Trigonal Zn3Mn3Se2Te4 from first principles

This crystal was derived from Mg3Cd3Se2Te4 (P3m1; itself made from CdTe by substitution) by replacing Cd by Mn, then replacing Mg by Zn.

How was it computed?
We optimised the atoms and lattice with plane-wave PBEsol in GPAW, keeping the symmetry. We then ran r2SCAN (VASP) on the result. For comparison we relaxed it with the machine-learned potential SevenNet-0.

Computing times, on virtual CPUs of a shared Intel Xeon server
Method | k-points | One run
PBEsol (GPAW) | 8×8×2 | 3.4 min on 8 CPUs
r2SCAN (VASP) | 8×8×2 | not given
HSE06 (VASP) | 8×8×2 | not given
SevenNet-0 | n/a | under 1 s on 1 CPU
PBEsol+DMFT (w2dynamics) | 10×10×2 | not given
One run is the wall time to compute the 12-atom cell from scratch, at fixed geometry with those k-points, plus any analysis of its bands, orbitals and charges, which differs between methods. HSE06 (VASP) takes its exact exchange from every second k-point along each axis. DMFT's k-points and times are for primitive cells, which can have fewer atoms, and one run covers its bands and all the iterations of its loop.

The formation energy's elemental references include antiferromagnetic fcc Mn. The density of states is a broadened average over interpolated bands, and can be 20% or more from the value at the Fermi level itself. The spins were started parallel, and another order may lie lower. A review of the runs doubts the band gap and spin moment per atom from HSE06 (VASP), as the run may have ended in a false, metastable or unconverged electronic or spin state.

Where are the atoms?
The crystal is trigonal, P3m1 (No. 156), with a = 4.202 Å, c = 21.217 Å. Its sites are Zn 1c (2/3, 1/3, 0.1688), 1b (1/3, 2/3, 0.3368), 1c (2/3, 1/3, 0.4849); Se 1b (1/3, 2/3, 0.1351), 1b (1/3, 2/3, 0.4521); Mn 1b (1/3, 2/3, 0.0181), 1b (1/3, 2/3, 0.6608), 1c (2/3, 1/3, 0.8391); Te 1c (2/3, 1/3, 0.2927), 1c (2/3, 1/3, 0.6093), 1b (1/3, 2/3, 0.7868), 1c (2/3, 1/3, 0.9653).

What is known of its stability?
At 0 K, SevenNet-0 finds no imaginary vibration in a supercell of 48 atoms.

What does the calculation predict?
Property | PBEsol | SevenNet-0 | r2SCAN
Formation energy (eV/atom) | −0.167 | −0.354 | n/a
Spin moment per atom (μB) | 1.22 | n/a | 1.25
Volume per atom (Å³) | 27.04 | 28.94 | n/a
Bulk modulus (GPa) | n/a | 43 | n/a
Density of states within 0.4 eV of E_F (states/eV per atom) | 0.46 | n/a | 0.10

It has no band gap in PBEsol, and the states at the Fermi level are mainly Mn d. Dynamical mean-field theory (PBEsol+DMFT in w2dynamics; U = 6 eV and J = 0.76 eV on Mn d; a static U of 3 eV on Se p and 2 eV on Te p) describes the paramagnet at 600 K. Such results depend on U and J, and a gap is typically 0.6 eV off. The paramagnet is an insulator, whose gap is set by a wide band with few states. It has a gap of about 0.4 eV and unscreened d moments of up to 4.8 μB.